LiGaTaS4 (Imma)

LiGaTaS4 was modelled from LiGaVS4 (C2/c; itself made from LiGaVO4 by substitution) by replacing V by Ta.

We optimised the atoms and lattice with plane-wave PBEsol in GPAW, keeping the symmetry. For comparison we relaxed it with the machine-learned potential MACE-MPA-0.

Computing times, on virtual CPUs of a shared server
Method | k-points | One run
PBEsol (GPAW) | 7×7×7 | 2.1 min on 8 CPUs
MACE-MPA-0 | n/a | under 1 s on 1 CPU
One run is the wall time to compute the 14-atom cell from scratch, at fixed geometry with those k-points, plus any analysis of its bands, orbitals and charges, which differs between methods.

The density of states is a broadened average over interpolated bands, and can be 20% or more from the value at the Fermi level itself. The formation energy's elemental references include the S8 molecule.

Method | Formation energy (eV/atom) | Volume per atom (Å³) | Bulk modulus (GPa) | Density of states within 0.4 eV of E_F (states/eV per atom)
PBEsol | −0.949 | 19.14 | n/a | 0.33
MACE-MPA-0 | −0.912 | 19.80 | 51 | n/a

It has no band gap in PBEsol, and the states at the Fermi level are mainly Ta d and S p.

At 0 K, MACE-MPA-0 finds it unstable, with imaginary vibration at the zone centre (down to 45i cm⁻¹).

The crystal is orthorhombic (Imma). Its primitive cell in extended XYZ format, in Å:
14
Lattice="-5.344 -3.6216 -3.462 5.344 -3.6216 -3.462 0 -0.0003 6.9237" pbc="T T T"
Li 3.984 -3.622 -1.731
Li -3.984 -3.622 1.731
S -2.431 -3.622 -0.049
S 2.431 -3.622 3.413
S -2.431 -3.622 -3.413
S 2.431 -3.622 0.049
S 0.139 -1.861 1.731
S 0.139 -5.382 1.731
S -0.139 -1.861 -1.731
S -0.139 -5.382 -1.731
Ta 0 -3.622 0
Ta 0 -3.622 -3.462
Ga -2.672 -1.811 -1.731
Ga 2.672 -1.811 1.731